Relaxed structures: TiSe

The amount of Sn in TiSe was varied, by putting it in place of one Ti atom in cells of 32, 16 and 8 atoms. In each cell the atoms and the lattice relaxed.

Sn substituting for Ti in TiSe (Pnma), 6.25% Sn, relaxed in PBEsol:
32
Lattice="-6.4957 0 -6.1999 6.5184 0 -6.2232 -0.0114 -6.8456 6.2116" pbc="T T T"
Ti -0.057 -0.895 -11.233
Se -1.419 -0.842 -8.819
Ti 0.057 -2.503 -7.407
Se 1.835 -4.26 -6.697
Se -4.672 -0.874 -6.685
Se 1.803 -0.886 -6.624
Se -1.855 -2.542 -5.737
Ti -0.068 -4.239 -5.022
Ti -0.047 -0.854 -4.979
Ti -3.294 -4.258 -4.307
Ti 3.225 -4.261 -4.327
Ti -3.282 -0.874 -4.315
Ti 3.214 -0.876 -4.319
Se 1.205 -5.99 -3.684
Se 1.442 -2.597 -3.597
Se -5.065 -2.537 -3.585
Se 5.3 -4.142 -2.703
Se -1.207 -0.992 -2.692
Se -1.43 -4.292 -2.607
Sn 3.387 -5.99 -1.997
Ti -3.224 -5.99 -1.859
Ti -3.197 -2.578 -1.894
Ti 3.31 -2.557 -1.905
Ti -0.001 -5.99 -1.187
Ti 0.046 -2.632 -1.195
Se 1.792 -4.248 -0.412
Se -1.874 -5.99 0.511
Se -1.866 -2.592 0.475
Se 4.711 -5.99 0.568
Ti -0.058 -4.28 1.233
Se 1.423 -5.99 2.624
Ti 0.049 -5.99 4.991

Sn substituting for Ti in TiSe (Pnma), 12.5% Sn, relaxed in PBEsol:
16
Lattice="0 6.8717 0 0.0221 3.4359 -6.2625 -6.6101 3.4359 0.0225" pbc="T T T"
Se -1.908 7.731 -5.771
Se -1.805 4.295 -5.686
Ti -0.076 6.053 -5.03
Ti -0.076 9.408 -5.03
Ti -3.327 5.944 -4.339
Ti -3.327 9.517 -4.339
Se -5.298 7.731 -3.718
Se -5.149 11.167 -3.584
Se -1.243 2.668 -2.706
Se -1.243 5.922 -2.706
Sn -3.216 7.731 -1.964
Ti -3.222 4.295 -1.92
Ti -6.571 4.295 -1.193
Ti -6.583 7.731 -1.167
Se -4.829 5.966 -0.384
Se -4.829 9.496 -0.384

Sn substituting for Ti in TiSe (Pnma), 25% Sn, relaxed in PBEsol:
8
Lattice="0 3.4134 0 -0.1187 0 6.5299 6.799 0 -0.1223" pbc="T T T"
Se 4.859 0.853 0.561
Ti 6.657 2.56 1.176
Ti 3.295 2.56 1.899
Se 1.346 0.853 2.569
Se 5.663 2.56 3.546
Sn 3.475 0.853 4.356
Ti 6.648 0.853 5.237
Se 1.577 2.56 6.165
